Relaxed structures: BiSbS2I2

A uniaxial stress strained BiSbS2I2 along [100]. Positive strain is tensile. Indices refer to the conventional cell of the ordered crystal (Pmn21). The atoms and the rest of the lattice relaxed, so that the only stress is the imposed one.

BiSbS2I2 (Pmn21), +0.5% uniaxial strain along [100], relaxed in PBE+D3(BJ):
{"group": "Pmn2_1", "cell": {"a": 4.121, "b": 8.432, "c": 10.158}, "sites": [["Bi", "2a", 0, 0.6068, 0.8716], ["I", "2a", 0, 0.2402, 0.172], ["I", "2a", 0, 0.7425, 0.3318], ["S", "2a", 0, 0.4135, 0.5534], ["S", "2a", 0, 0.9047, 0.9533], ["Sb", "2a", 0, 0.1282, 0.6178]]}

BiSbS2I2 (Pmn21), +1% uniaxial strain along [100], relaxed in PBE+D3(BJ):
{"group": "Pmn2_1", "cell": {"a": 4.142, "b": 8.425, "c": 10.128}, "sites": [["Bi", "2a", 0, 0.6066, 0.8718], ["I", "2a", 0, 0.2412, 0.172], ["I", "2a", 0, 0.7436, 0.3317], ["S", "2a", 0, 0.4133, 0.5534], ["S", "2a", 0, 0.9045, 0.9534], ["Sb", "2a", 0, 0.1278, 0.6177]]}

BiSbS2I2 (Pmn21), +1.5% uniaxial strain along [100], relaxed in PBE+D3(BJ):
{"group": "Pmn2_1", "cell": {"a": 4.162, "b": 8.416, "c": 10.099}, "sites": [["Bi", "2a", 0, 0.6064, 0.872], ["I", "2a", 0, 0.2422, 0.172], ["I", "2a", 0, 0.7446, 0.3316], ["S", "2a", 0, 0.4132, 0.5534], ["S", "2a", 0, 0.9044, 0.9534], ["Sb", "2a", 0, 0.1274, 0.6176]]}

BiSbS2I2 (Pmn21), +1.5% uniaxial strain along [100], other dimensions held, relaxed in PBE+D3(BJ):
{"group": "Pmn2_1", "cell": {"a": 4.162, "b": 8.44, "c": 10.187}, "sites": [["Bi", "2a", 0, 0.6084, 0.872], ["I", "2a", 0, 0.241, 0.1731], ["I", "2a", 0, 0.7428, 0.3304], ["S", "2a", 0, 0.4137, 0.5519], ["S", "2a", 0, 0.9046, 0.9549], ["Sb", "2a", 0, 0.1296, 0.6177]]}
